Relaxed structures: RbCu4S3

One point defect at a time was put into RbCu4S3: Cu vacancy; Cu interstitial. The perfect cell has 32 atoms. Its lattice was held, and the atoms relaxed.

RbCu4S3 (P4/mmm), relaxed in PBE (VASP):
{"group": "P4/mmm", "cell": {"a": 3.941, "c": 9.541}, "sites": [["Cu", "4i", 0, 0.5, 0.1548], ["Rb", "1b", 0, 0, 0.5], ["S", "1a", 0, 0, 0], ["S", "2h", 0.5, 0.5, 0.2818]]}

A neutral Cu vacancy in RbCu4S3 (P4/mmm), 32-atom cell, relaxed in PBE (VASP):
{"group": "Imm2", "cell": {"a": 7.882, "b": 7.882, "c": 19.081}, "sites": [["Cu", "2a", 0, 0, 0.1755], ["Cu", "2a", 0, 0, 0.6738], ["Cu", "2a", 0, 0, 0.823], ["Cu", "2b", 0, 0.5, 0.1709], ["Cu", "2b", 0, 0.5, 0.3351], ["Cu", "2b", 0, 0.5, 0.6796], ["Cu", "2b", 0, 0.5, 0.8248], ["Cu", "8e", 0.241, 0.2324, 0.3273], ["Cu", "8e", 0.249, 0.2557, 0.1734], ["Rb", "4c", 0.2474, 0, 0.4977], ["Rb", "4c", 0.2478, 0.5, 0.4986], ["S", "4c", 0.2473, 0.5, 0.2506], ["S", "4c", 0.2483, 0, 0.2493], ["S", "4d", 0, 0.2477, 0.1093], ["S", "4d", 0, 0.2481, 0.3906], ["S", "4d", 0, 0.2485, 0.8866], ["S", "4d", 0, 0.2518, 0.6109]]}

A neutral Cu interstitial in RbCu4S3 (P4/mmm), 32-atom cell, relaxed in PBE (VASP):
33
Lattice="0 7.8823 0 -7.8823 0 0 3.9411 3.9411 9.5405" pbc="T T T"
Cu -1.969 1.396 0.082
S -7.807 3.945 0.078
S -4.015 3.945 0.083
S -3.959 7.789 0.102
S 0.018 7.789 0.06
Cu -2.096 3.766 1.449
Cu -3.997 1.747 1.627
Cu 0.022 2.122 1.616
Cu -3.892 5.959 1.577
Cu -6.152 7.813 1.632
Cu -5.765 3.868 1.662
Cu 0.051 5.608 1.717
Cu -1.521 7.665 1.909
S -1.981 1.845 2.814
S -5.924 1.891 2.849
S -1.969 5.687 2.842
S -5.847 5.857 2.838
Rb -0.034 3.818 4.805
Rb -3.922 7.766 4.84
Rb -3.96 3.825 4.864
Rb 0.036 7.758 4.899
S -1.958 5.831 6.854
S 1.981 5.785 6.89
S 1.97 9.627 6.862
S -2.034 9.798 6.864
Cu 1.519 3.722 7.797
Cu -2.117 7.809 8.039
Cu -0.051 9.547 7.986
Cu -1.737 3.871 8.073
Cu -3.884 5.691 8.077
Cu -0.023 6.059 8.089
Cu -3.989 9.901 8.124
Cu 2.095 7.706 8.255
